Tetragonal AgCu2SbO4 from first principles

AgCu2SbO4 was derived from AgCu2SbS4 (I-42m) by replacing S by O.

Method
The geometry is from PBEsol (our DFT code, 420 eV cutoff) under symmetry constraints. Single-point runs followed with the hybrid HSE06 (VASP). Values from the machine-learned potential SevenNet-l3i5 follow a separate relaxation.

Computing times, on virtual CPUs of a shared AMD EPYC server
Method | k-points | One run
PBEsol (our DFT code) | 8×8×8 | 51 s on 1 CPU
r2SCAN (our DFT code) | 8×8×8 | 42 s on 1 CPU
B1WC (VASP) | 3×3×3 | not given
HSE06 (VASP) | 5×5×5 | not given
SevenNet-l3i5 | n/a | under 1 s on 1 CPU
One run is the wall time to compute the 8-atom cell from scratch, at fixed geometry with those k-points, plus any analysis of its bands, orbitals and charges, which differs between methods. Semilocal runs correct the energies, forces and stresses of B1WC (VASP) for a coarse k-mesh, and a single run's time leaves them out.

A machine-learned potential finds that this structure, once disturbed, distorts and gains at least 27 meV per atom. Spin-orbit coupling is left out of the properties listed below, though the crystal holds Sb.

Properties
Band gap (eV): PBEsol gives 0.00, HSE06 gives 0.15
Formation energy (eV/atom): PBEsol gives −0.568, SevenNet-l3i5 gives −0.593
Volume per atom (Å³): PBEsol gives 13.47, SevenNet-l3i5 gives 13.91
Highest TO phonon at Γ (cm⁻¹): PBEsol gives 549, SevenNet-l3i5 gives 521

It has no band gap in PBEsol. In VASP, PBEsol gives a formation energy of −0.620 eV/atom. TASK in the program GPAW has no result, as it didn't converge within the allowed steps.

Stability
At 0 K, PBEsol finds it unstable, with imaginary vibration at the zone centre (down to 75i cm⁻¹).

Structure
The crystal is tetragonal (I-42m). Its primitive cell in JSON:
{"lattice_angstrom": [[-2.5425, 2.5425, 4.1676], [2.5425, -2.5425, 4.1676], [2.5425, 2.5425, -4.1676]], "species": ["O", "O", "O", "O", "Cu", "Cu", "Ag", "Sb"], "fractional": [[0.1411, 0.5731, 0.0], [0.4269, 0.4269, 0.568], [0.5731, 0.1411, 0.0], [0.8589, 0.8589, 0.432], [0.25, 0.75, 0.5], [0.75, 0.25, 0.5], [0.0, 0.0, 0.0], [0.5, 0.5, 0.0]]}